Crystal record: CrVO4 (I41md)

The starting structure is that of VO2 (P4_2/mnm), with 1/2 of the V replaced by Cr in one ordered arrangement.

Structure relaxed by PBE in the program VASP. Relaxed separately: the machine-learned potential SevenNet-0.

Computing times, on virtual CPUs of a shared server
Method | k-points | One run
PBE (VASP) | 6×6×6 | 4.5 min on 2 CPUs
SevenNet-0 | n/a | under 1 s on 1 CPU
One run is the wall time to compute the 12-atom cell from scratch, at fixed geometry with those k-points, plus any analysis of its bands, orbitals and charges, which differs between methods.

PBE often misses the gap of magnetic compounds like this one. Bulk CrVO4 was computed with parallel spins. At its relaxed geometry under PBE, one antiparallel start ends about 25 meV per magnetic atom higher, and no other order was tried.

The crystal is tetragonal (I41md). Its primitive cell in POSCAR format:
CrVO4
1.0
-3.2205 3.2205 2.8701
3.2205 -3.2205 2.8701
3.2205 3.2205 -2.8701
O V Cr
8 2 2
Direct
0.5075 0.3153 0.8077
0.5075 0.6998 0.1923
0.537 0.2372 0.2998
0.9375 0.2372 0.7002
0.9872 0.787 0.7998
0.9872 0.1875 0.2002
0.0653 0.7575 0.3077
0.4498 0.7575 0.6923
0.5105 0.0105 0.5
0.7605 0.7605 0
0.25 0.25 0
0 0.5 0.5

V has 6 O at 1.83 to 1.98 Å; Cr has 6 O at 1.93 to 1.98 Å.

At 0 K, PBE finds it unstable, with imaginary vibration at the zone centre (down to 134i cm⁻¹).

Method | Formation energy (eV/atom) | Spin moment per atom (μB) | Volume per atom (Å³) | Highest TO phonon at Γ (cm⁻¹)
PBE | −2.168 | 0.50 | 9.92 | 697
SevenNet-0 | n/a | n/a | 10.36 | 720

It has no band gap in PBE.

A sample of this composition has been made, with a cell that fits P42/mnm (Mustonen et al., 2016).